Relaxed structures: Mo6IrRh

In Mo6IrRh, every Mo atom was replaced by Ta or W. Each began in the structure of Mo6IrRh, and the atoms and the lattice relaxed within its symmetry.

Mo6IrRh (Pm-3), relaxed in r2SCAN (our DFT code):
{"group": "Pm-3", "cell": {"a": 4.961}, "sites": [["Ir", "1b", 0.5, 0.5, 0.5], ["Mo", "6f", 0, 0.5, 0.2499], ["Rh", "1a", 0, 0, 0]]}

Mo6IrRh (Pm-3), relaxed in PBEsol (our DFT code):
{"group": "Pm-3", "cell": {"a": 4.933}, "sites": [["Ir", "1b", 0.5, 0.5, 0.5], ["Mo", "6f", 0, 0.5, 0.2498], ["Rh", "1a", 0, 0, 0]]}

Mo6IrRh (Pm-3), relaxed in AM05 (VASP):
{"group": "Pm-3", "cell": {"a": 4.923}, "sites": [["Ir", "1b", 0.5, 0.5, 0.5], ["Mo", "6f", 0, 0.5, 0.2498], ["Rh", "1a", 0, 0, 0]]}

Mo6IrRh (Pm-3), relaxed in r2SCAN+SOC (our DFT code):
{"group": "Pm-3", "cell": {"a": 4.962}, "sites": [["Ir", "1b", 0.5, 0.5, 0.5], ["Mo", "6f", 0, 0.5, 0.2502], ["Rh", "1a", 0, 0, 0]]}

Mo6IrRh (Pm-3), relaxed in HSE06 (our DFT code):
{"group": "Pm-3", "cell": {"a": 4.934}, "sites": [["Ir", "1b", 0.5, 0.5, 0.5], ["Mo", "6f", 0, 0.5, 0.2517], ["Rh", "1a", 0, 0, 0]]}

Mo6IrRh (Pm-3), relaxed in HISS+SOC (our DFT code):
{"group": "Pm-3", "cell": {"a": 4.921}, "sites": [["Ir", "1b", 0.5, 0.5, 0.5], ["Mo", "6f", 0, 0.5, 0.2518], ["Rh", "1a", 0, 0, 0]]}

Mo6IrRh (Pm-3), relaxed in rev-vdW-DF2 (CP2K):
{"group": "Pm-3", "cell": {"a": 4.967}, "sites": [["Ir", "1b", 0.5, 0.5, 0.5], ["Mo", "6f", 0, 0.5, 0.25], ["Rh", "1a", 0, 0, 0]]}

Ta6IrRh (Pm-3), relaxed in AM05 (VASP):
{"group": "Pm-3", "cell": {"a": 5.105}, "sites": [["Ir", "1b", 0.5, 0.5, 0.5], ["Rh", "1a", 0, 0, 0], ["Ta", "6f", 0, 0.5, 0.2502]]}

Ta6IrRh (Pm-3), relaxed in r2SCAN+SOC (our DFT code):
{"group": "Pm-3", "cell": {"a": 5.137}, "sites": [["Ir", "1b", 0.5, 0.5, 0.5], ["Rh", "1a", 0, 0, 0], ["Ta", "6f", 0, 0.5, 0.2503]]}

Ta6IrRh (Pm-3), relaxed in HSE06 (our DFT code):
{"group": "Pm-3", "cell": {"a": 5.133}, "sites": [["Ir", "1b", 0.5, 0.5, 0.5], ["Rh", "1a", 0, 0, 0], ["Ta", "6f", 0, 0.5, 0.2502]]}

Ta6IrRh (Pm-3), relaxed in HISS+SOC (our DFT code):
{"group": "Pm-3", "cell": {"a": 5.122}, "sites": [["Ir", "1b", 0.5, 0.5, 0.5], ["Rh", "1a", 0, 0, 0], ["Ta", "6f", 0, 0.5, 0.2503]]}

W6IrRh (Pm-3), relaxed in PBEsol (our DFT code):
{"group": "Pm-3", "cell": {"a": 4.964}, "sites": [["Ir", "1b", 0.5, 0.5, 0.5], ["Rh", "1a", 0, 0, 0], ["W", "6f", 0, 0.5, 0.2502]]}

W6IrRh (Pm-3), relaxed in AM05 (VASP):
{"group": "Pm-3", "cell": {"a": 4.937}, "sites": [["Ir", "1b", 0.5, 0.5, 0.5], ["Rh", "1a", 0, 0, 0], ["W", "6f", 0, 0.5, 0.2501]]}

W6IrRh (Pm-3), relaxed in r2SCAN+SOC (our DFT code):
{"group": "Pm-3", "cell": {"a": 4.985}, "sites": [["Ir", "1b", 0.5, 0.5, 0.5], ["Rh", "1a", 0, 0, 0], ["W", "6f", 0, 0.5, 0.2504]]}

W6IrRh (Pm-3), relaxed in HSE06 (our DFT code):
{"group": "Pm-3", "cell": {"a": 4.971}, "sites": [["Ir", "1b", 0.5, 0.5, 0.5], ["Rh", "1a", 0, 0, 0], ["W", "6f", 0, 0.5, 0.2506]]}

W6IrRh (Pm-3), relaxed in HISS+SOC (our DFT code):
{"group": "Pm-3", "cell": {"a": 4.965}, "sites": [["Ir", "1b", 0.5, 0.5, 0.5], ["Rh", "1a", 0, 0, 0], ["W", "6f", 0, 0.5, 0.2505]]}

W6IrRh (Pm-3), relaxed in rev-vdW-DF2 (CP2K):
{"group": "Pm-3", "cell": {"a": 4.989}, "sites": [["Ir", "1b", 0.5, 0.5, 0.5], ["Rh", "1a", 0, 0, 0], ["W", "6f", 0, 0.5, 0.2503]]}

Ta6IrRh (Pm-3), held on the lattice of Mo6IrRh, relaxed in r2SCAN (our DFT code):
{"group": "Pm-3", "cell": {"a": 4.961}, "sites": [["Ir", "1b", 0.5, 0.5, 0.5], ["Rh", "1a", 0, 0, 0], ["Ta", "6f", 0, 0.5, 0.2501]]}

Ta6IrRh (Pm-3), held on the lattice of Mo6IrRh, relaxed in PBEsol (our DFT code):
{"group": "Pm-3", "cell": {"a": 4.933}, "sites": [["Ir", "1b", 0.5, 0.5, 0.5], ["Rh", "1a", 0, 0, 0], ["Ta", "6f", 0, 0.5, 0.25]]}

Ta6IrRh (Pm-3), held on the lattice of Mo6IrRh, relaxed in AM05 (VASP):
{"group": "Pm-3", "cell": {"a": 4.923}, "sites": [["Ir", "1b", 0.5, 0.5, 0.5], ["Rh", "1a", 0, 0, 0], ["Ta", "6f", 0, 0.5, 0.25]]}

Ta6IrRh (Pm-3), held on the lattice of Mo6IrRh, relaxed in r2SCAN+SOC (our DFT code):
{"group": "Pm-3", "cell": {"a": 4.962}, "sites": [["Ir", "1b", 0.5, 0.5, 0.5], ["Rh", "1a", 0, 0, 0], ["Ta", "6f", 0, 0.5, 0.2501]]}

Ta6IrRh (Pm-3), held on the lattice of Mo6IrRh, relaxed in HSE06 (our DFT code):
{"group": "Pm-3", "cell": {"a": 4.934}, "sites": [["Ir", "1b", 0.5, 0.5, 0.5], ["Rh", "1a", 0, 0, 0], ["Ta", "6f", 0, 0.5, 0.25]]}

Ta6IrRh (Pm-3), held on the lattice of Mo6IrRh, relaxed in HISS+SOC (our DFT code):
{"group": "Pm-3", "cell": {"a": 4.921}, "sites": [["Ir", "1b", 0.5, 0.5, 0.5], ["Rh", "1a", 0, 0, 0], ["Ta", "6f", 0, 0.5, 0.2501]]}
